Crystal record: Li2ScBO4 (I-4)

Li2ScBO4 was built from Ag2AlBO4 (I-4) by replacing Al by Sc, then replacing Ag by Li.

We optimised the atoms and lattice with plane-wave r2SCAN in our DFT code, keeping the symmetry. We then ran the hybrid HSE06 (our DFT code) on the result. For comparison we relaxed it with PBEsol (our DFT code).

Computing times, on virtual CPUs of a shared AMD EPYC server
Method | k-points | One run
r2SCAN (our DFT code) | 10×10×10 | 88 s on 1 CPU
r2SCAN (VASP) | 10×10×10 | not given
PBEsol (our DFT code) | 10×10×10 | 40 s on 1 CPU
r2SCAN (our DFT code, second run) | 10×10×10 | 49 s on 1 CPU
HSE06 (our DFT code) | 6×6×6 | 38 s on 2 CPUs
RPA@r2SCAN (VASP) | n/a | not given
HSE06+BSE (VASP) | 6×6×6 | not given
One run is the wall time to compute the 8-atom cell from scratch, at fixed geometry with those k-points, plus any analysis of its bands, orbitals and charges, which differs between methods. The time of a method with +BSE in its name includes its semilocal bands and screening, but not the run whose gap it borrows. The RPA's time for a cell covers about twenty starts of its program, on the primitive cell and several k-meshes, which count as one run.

The crystal is tetragonal (I-4). Its primitive cell in JSON:
{"lattice_angstrom": [[-2.21, 3.9558, -2.21], [2.21, 3.9558, 2.21], [2.21, -3.9558, -2.21]], "species": ["B", "O", "O", "O", "O", "Sc", "Li", "Li"], "fractional": [[0.75, 0.25, 0.5], [0.4412, 0.9494, 0.105], [0.0506, 0.1556, 0.4917], [0.8444, 0.3362, 0.895], [0.6638, 0.5588, 0.5083], [0.5, 0.5, 0.0], [0.0, 0.0, 0.0], [0.25, 0.75, 0.5]]}

Property | Method and value
Band gap (eV) | r2SCAN gives 5.32, HSE06 gives 6.51, PBEsol gives 4.73
Formation energy (eV/atom) | r2SCAN gives −2.749, PBEsol gives −2.620
Volume per atom (Å³) | r2SCAN gives 9.66, PBEsol gives 9.64
Bulk modulus (GPa) | PBEsol gives 101
Harmonic-mean electron mass (m_e) | r2SCAN gives 1.200, PBEsol gives 1.156
Shear modulus (GPa) | PBEsol gives 42

In r2SCAN the gap is indirect; the valence edge is mainly O p; the conduction edge is mainly Sc d. Excitons were added by the Bethe-Salpeter equation (HSE06+BSE, in VASP), on r2SCAN bands moved rigidly to the gap of HSE06. In tests, such excitons' binding energies lay 10 to 90% above those of published calculations. The ions are held still. In a polar crystal their screening weakens the real binding, at times severalfold if it is well under 1 eV. The equation's k-mesh and limited bands can put its refractive index 5% off, or 10% near the absorption edge. HSE06's gap is often 1 to 3 eV too narrow in a wide-gap crystal, and about 1 eV in a thin film, which puts the excitons too low by as much, and an index up to 15% too high. In HSE06+BSE, the lowest direct exciton's binding energy is 1.85 eV, the lowest bright exciton's energy is 5.84 eV and the mean refractive index at 589 nm is 1.86. The binding energy counts from the smallest direct gap, and that exciton is dark or weak.

At 0 K, PBEsol finds no imaginary vibration at the zone centre, though the machine-learned potential SevenNet-0 finds a vibration that is very soft or unstable. The RPA's numerical error is about 5 meV per atom in a crystal with a clear gap and 15 in one without, or at times three times that, so it doesn't resolve smaller differences. In RPA@r2SCAN (VASP), at the r2SCAN geometry, this crystal's formation energy from the elements is −2.764 eV/atom.